Relaxed structures: SiC

In SiC, one Si atom in 27 was replaced by B, Al or Sb. All runs used one cell of 54 atoms, in which the atoms and the lattice relaxed.

B substituting for Si in SiC (F-43m), 1 in 27, relaxed in LDA (VASP):
{"group": "F-43m", "cell": {"a": 12.966}, "sites": [["B", "4d", 0.25, 0.25, 0.75], ["C", "4a", 0, 0, 0], ["C", "16e", 0.1667, 0.1667, 0.3333], ["C", "16e", 0.1722, 0.1722, 0.6722], ["C", "24f", 0, 0, 0.333], ["C", "48h", 0, 0.1666, 0.8334], ["Si", "16e", 0.0832, 0.0832, 0.4168], ["Si", "16e", 0.0833, 0.0833, 0.0833], ["Si", "24g", 0.0831, 0.25, 0.25], ["Si", "48h", 0.0854, 0.0854, 0.7496]]}

Al substituting for Si in SiC (F-43m), 1 in 27, spin-polarized, relaxed in LDA (VASP):
{"group": "F-43m", "cell": {"a": 13.046}, "sites": [["Al", "4d", 0.25, 0.25, 0.75], ["C", "4a", 0, 0, 0], ["C", "16e", 0.163, 0.163, 0.663], ["C", "16e", 0.1667, 0.1667, 0.3333], ["C", "24f", 0, 0, 0.3332], ["C", "48h", 0, 0.1666, 0.8334], ["Si", "16e", 0.0832, 0.0832, 0.4168], ["Si", "16e", 0.0834, 0.0834, 0.0834], ["Si", "24g", 0.0831, 0.25, 0.25], ["Si", "48h", 0.0835, 0.0835, 0.7494]]}

Sb substituting for Si in SiC (F-43m), 1 in 27, relaxed in LDA (VASP):
{"group": "F-43m", "cell": {"a": 13.087}, "sites": [["C", "4a", 0, 0, 0], ["C", "16e", 0.1593, 0.1593, 0.6593], ["C", "16e", 0.1667, 0.1667, 0.3333], ["C", "24f", 0, 0, 0.3338], ["C", "48h", 0.0001, 0.1668, 0.8332], ["Sb", "4d", 0.25, 0.25, 0.75], ["Si", "16e", 0.0833, 0.0833, 0.0833], ["Si", "16e", 0.0835, 0.0835, 0.4165], ["Si", "24g", 0.0837, 0.25, 0.25], ["Si", "48h", 0.081, 0.081, 0.7505]]}
